Relaxed structures: Ca3PbO

In Ca3PbO, every Pb atom was replaced by Ge, Sn or Ba. Each began in the structure of Ca3PbO, and the atoms and the lattice relaxed within its symmetry.

Ca3GeO (Pm-3m), relaxed in PBEsol (GPAW):
{"group": "Pm-3m", "cell": {"a": 4.681}, "sites": [["Ca", "3c", 0, 0.5, 0.5], ["Ge", "1a", 0, 0, 0], ["O", "1b", 0.5, 0.5, 0.5]]}

Ca3GeO (Pm-3m), held on the lattice of Ca3PbO, relaxed in PBEsol (GPAW):
{"group": "Pm-3m", "cell": {"a": 4.805}, "sites": [["Ca", "3c", 0, 0.5, 0.5], ["Ge", "1a", 0, 0, 0], ["O", "1b", 0.5, 0.5, 0.5]]}
